Trigonal NiPtCu from first principles

This crystal was modelled from CoPtCu (P3m1; itself made from Cu by substitution) by replacing Co by Ni.

Method
We optimised the atoms and lattice with plane-wave PBEsol in VASP, keeping the symmetry. For comparison we relaxed it with the machine-learned potential PET-OMat-S.

Computing times, on virtual CPUs of a shared server
Method | k-points | One run
PBEsol (VASP) | 17×17×6 | 3.3 min on 1 CPU
PET-OMat-S | n/a | under 1 s on 1 CPU
One run is the wall time to compute the 3-atom cell from scratch, at fixed geometry with those k-points, plus any analysis of its bands, orbitals and charges, which differs between methods.

The density of states is a broadened average over interpolated bands, and can be 20% or more from the value at the Fermi level itself. The Fermi velocity is from interpolated bands, which at times puts it 10 to 20% too low. Bulk NiPtCu was computed with parallel spins. At its relaxed geometry under PBEsol, the lower of two antiparallel starts ends within 15 meV per magnetic atom, so the true order is left open.

Structure
data_NiPtCu
_symmetry_space_group_name_H-M 'P3m1'
_symmetry_Int_Tables_number 156
_cell_length_a 2.64
_cell_length_b 2.64
_cell_length_c 6.233
_cell_angle_alpha 90
_cell_angle_beta 90
_cell_angle_gamma 120
loop_
_atom_site_label
_atom_site_fract_x
_atom_site_fract_y
_atom_site_fract_z
Ni1 0 0 0.99
Cu1 0.3333 0.6667 0.6795
Pt1 0.6667 0.3333 0.3306

Properties
Property | Method and value
Formation energy (eV/atom) | PBEsol gives −0.018, PET-OMat-S gives −0.034
Spin moment per atom (μB) | PBEsol gives 0.19
Volume per atom (Å³) | PBEsol gives 12.54, PET-OMat-S gives 13.00
Bulk modulus (GPa) | PET-OMat-S gives 192
Density of states at E_F (states/eV per atom) | PBEsol gives 1.18
Mean Fermi velocity (10⁵ m/s) | PBEsol gives 3.1

It has no band gap in PBEsol, and the states at the Fermi level are mainly Ni d and Pt d.

Stability
At 0 K, PET-OMat-S finds no imaginary vibration in a supercell of 48 atoms.